Trigonal Ti3AlN4 from first principles

Ti3AlN4 was built from In3AlN4 (P3m1; itself made from InN by substitution) by replacing In by Ti.

How was it computed?
PBEsol: plane-wave DFT (our DFT code), gave the structure
PET-OMAD-S: machine-learned potential, relaxed for itself

Computing times, on virtual CPUs of a shared Intel Xeon (Granite Rapids) server
Method | k-points | One run
PBEsol (our DFT code) | 12×12×3 | 43 s on 1 CPU
r2SCAN (VASP) | 12×12×3 | not given
PET-OMAD-S | n/a | under 1 s on 1 CPU
One run is the wall time to compute the 8-atom cell from scratch, at fixed geometry with those k-points, plus any analysis of its bands, orbitals and charges, which differs between methods.

The density of states is a broadened average over interpolated bands, and can be 20% or more from the value at the Fermi level itself.

Where are the atoms?
The crystal is trigonal, P3m1 (No. 156), with a = 3.200 Å, c = 10.413 Å. Its sites are N 1c (2/3, 1/3, 0.4359), 1b (1/3, 2/3, 0.1803), 1c (2/3, 1/3, 0.9469), 1b (1/3, 2/3, 0.6958); Al 1b (1/3, 2/3, 0.9968); Ti 1c (2/3, 1/3, 0.2498), 1c (2/3, 1/3, 0.7508), 1b (1/3, 2/3, 0.5037).

What does the calculation predict?
Property | Method and value
Formation energy (eV/atom) | PBEsol gives −1.399, PET-OMAD-S gives −1.479
Volume per atom (Å³) | PBEsol gives 11.54, PET-OMAD-S gives 11.51
Bulk modulus (GPa) | PBEsol gives 203, PET-OMAD-S gives 202
Density of states at E_F (states/eV per atom) | PBEsol gives 0.61
Shear modulus (GPa) | PBEsol gives 59, PET-OMAD-S gives 78
Debye temperature from elasticity (K) | PBEsol gives 563, PET-OMAD-S gives 647
Highest phonon at Γ (cm⁻¹) | PBEsol gives 684, PET-OMAD-S gives 667

It has no band gap in PBEsol, and the states at the Fermi level are mainly Ti d. The tight-binding model GFN1-xTB has no result, as it relaxes the crystal to another structure.

What is known of its stability?
At 0 K, PBEsol finds no imaginary vibration at the zone centre.